Relaxed structures: Ti3Ir

In Ti3Ir, one Ir atom in 8 was replaced by Rh or Au. All runs used one cell of 32 atoms, in which the atoms and the lattice relaxed.

Ti3Ir (Pm-3n), relaxed in N12 (VASP):
{"group": "Pm-3n", "cell": {"a": 4.95}, "sites": [["Ir", "2a", 0, 0, 0], ["Ti", "6d", 0, 0.25, 0.5]]}

Rh substituting for Ir in Ti3Ir (Pm-3n), 1 in 8, relaxed in r2SCAN (VASP):
{"group": "Im-3", "cell": {"a": 10.0}, "sites": [["Ir", "6b", 0, 0, 0.5], ["Ir", "8c", 0.25, 0.25, 0.25], ["Rh", "2a", 0, 0, 0], ["Ti", "24g", 0, 0.2506, 0.3746], ["Ti", "24g", 0, 0.2511, 0.1248]]}

Rh substituting for Ir in Ti3Ir (Pm-3n), 1 in 8, relaxed in PBEsol (Quantum ESPRESSO):
{"group": "Im-3", "cell": {"a": 9.912}, "sites": [["Ir", "6b", 0, 0, 0.5], ["Ir", "8c", 0.25, 0.25, 0.25], ["Rh", "2a", 0, 0, 0], ["Ti", "24g", 0, 0.2506, 0.3746], ["Ti", "24g", 0, 0.2509, 0.1247]]}

Rh substituting for Ir in Ti3Ir (Pm-3n), 1 in 8, relaxed in N12 (VASP):
{"group": "Im-3", "cell": {"a": 9.904}, "sites": [["Ir", "6b", 0, 0, 0.5], ["Ir", "8c", 0.25, 0.25, 0.25], ["Rh", "2a", 0, 0, 0], ["Ti", "24g", 0, 0.2509, 0.3744], ["Ti", "24g", 0, 0.2513, 0.1247]]}

Au substituting for Ir in Ti3Ir (Pm-3n), 1 in 8, relaxed in r2SCAN (VASP):
{"group": "Im-3", "cell": {"a": 10.022}, "sites": [["Au", "2a", 0, 0, 0], ["Ir", "6b", 0, 0, 0.5], ["Ir", "8c", 0.25, 0.25, 0.25], ["Ti", "24g", 0, 0.2506, 0.3741], ["Ti", "24g", 0, 0.2549, 0.1247]]}

Au substituting for Ir in Ti3Ir (Pm-3n), 1 in 8, relaxed in PBEsol (Quantum ESPRESSO):
{"group": "Im-3", "cell": {"a": 9.933}, "sites": [["Au", "2a", 0, 0, 0], ["Ir", "6b", 0, 0, 0.5], ["Ir", "8c", 0.25, 0.25, 0.25], ["Ti", "24g", 0, 0.2504, 0.3741], ["Ti", "24g", 0, 0.2546, 0.1247]]}

Au substituting for Ir in Ti3Ir (Pm-3n), 1 in 8, relaxed in N12 (VASP):
{"group": "Im-3", "cell": {"a": 9.925}, "sites": [["Au", "2a", 0, 0, 0], ["Ir", "6b", 0, 0, 0.5], ["Ir", "8c", 0.25, 0.25, 0.25], ["Ti", "24g", 0, 0.2508, 0.3737], ["Ti", "24g", 0, 0.2546, 0.1246]]}
